Relaxed structures: Mg2PtO4

One point defect at a time was put into Mg2PtO4: O vacancy (next to 2 Mg and 2 Pt); O vacancy (next to 3 Mg and 1 Pt); Mg vacancy (4-fold site). The perfect cell has 28 atoms. Its lattice was held, and the atoms relaxed.

A neutral O vacancy (next to 2 Mg and 2 Pt) in Mg2PtO4 (Imma), 28-atom cell, relaxed in LDA (VASP):
27
Lattice="-5.868 0 0 0 -6.1009 0 0 0 8.418" pbc="T T T"
O -4.259 -1.525 0.009
O -1.649 -1.525 0.004
Mg -0.071 -4.576 1.269
O -2.936 -2.945 2.012
O -2.936 -0.105 2.012
Mg -4.389 -1.525 2.073
Mg -1.487 -1.525 2.073
O 0 -2.914 2.202
O 0 -0.136 2.202
Mg -2.932 -4.576 3.024
O -4.548 -4.576 4.205
O -1.309 -4.576 4.223
Pt -5.861 -3.046 4.213
O -4.539 -1.525 4.191
O -1.317 -1.525 4.2
Pt -5.861 -0.004 4.213
Mg -2.933 -1.525 5.443
O -5.839 -5.967 6.232
Mg -4.356 -4.576 6.247
O -5.839 -3.185 6.232
Mg -1.445 -4.576 6.309
O -2.92 -5.948 6.396
O -2.92 -3.203 6.396
Mg -0.006 -1.525 7.248
Pt -2.97 -6.008 8.416
O -1.605 -4.576 8.405
Pt -2.97 -3.143 8.416

A neutral O vacancy (next to 3 Mg and 1 Pt) in Mg2PtO4 (Imma), 28-atom cell, relaxed in LDA (VASP):
27
Lattice="-5.868 0 0 0 -6.1009 0 0 0 8.418" pbc="T T T"
Mg 0 -4.578 1.198
O -2.934 -0.108 1.986
O -2.934 -2.891 2.135
Mg -4.374 -1.558 2.092
Mg -1.494 -1.558 2.092
O 0 -2.931 2.211
O 0 -0.139 2.211
Mg -2.934 -4.556 2.999
Pt 0 -3.059 4.214
O -4.545 -1.534 4.224
O -1.323 -1.534 4.224
Pt 0 -0.011 4.225
O -4.539 -4.575 4.265
O -1.329 -4.575 4.265
Mg -2.934 -1.479 5.428
O 0 -6.026 6.234
O 0 -3.196 6.229
O -2.934 -5.901 6.379
Mg -4.464 -4.64 6.354
Mg -1.404 -4.64 6.354
Mg 0 -1.551 7.254
Pt -2.934 -3.022 8.235
Pt -2.934 -6.07 8.404
O -4.268 -4.555 8.356
O -1.6 -4.555 8.356
O -4.251 -1.496 8.389
O -1.617 -1.496 8.389

A neutral Mg vacancy (4-fold site) in Mg2PtO4 (Imma), 28-atom cell, spin-polarized, relaxed in LDA (VASP):
27
Lattice="-5.868 0 0 0 -6.1009 0 0 0 8.418" pbc="T T T"
Pt -2.934 -3.046 0.002
Pt -2.934 -0.004 0.002
Mg 0 -4.576 1.272
O -2.934 -2.826 1.918
O -2.934 -0.225 1.918
Mg -4.428 -1.525 2.143
Mg -1.44 -1.525 2.143
O 0 -2.918 2.232
O 0 -0.132 2.232
Pt 0 -6.081 4.225
O -4.597 -4.576 4.244
O -1.271 -4.576 4.244
Pt 0 -3.07 4.225
O -4.556 -1.525 4.207
O -1.312 -1.525 4.207
Mg -2.934 -1.525 5.354
O 0 -5.972 6.223
O 0 -3.179 6.223
Mg -4.389 -4.576 6.288
Mg -1.479 -4.576 6.288
O -2.934 -5.984 6.419
O -2.934 -3.167 6.419
Mg 0 -1.525 7.203
O -4.252 -4.576 8.403
O -1.616 -4.576 8.403
O -4.258 -1.525 8.413
O -1.61 -1.525 8.413
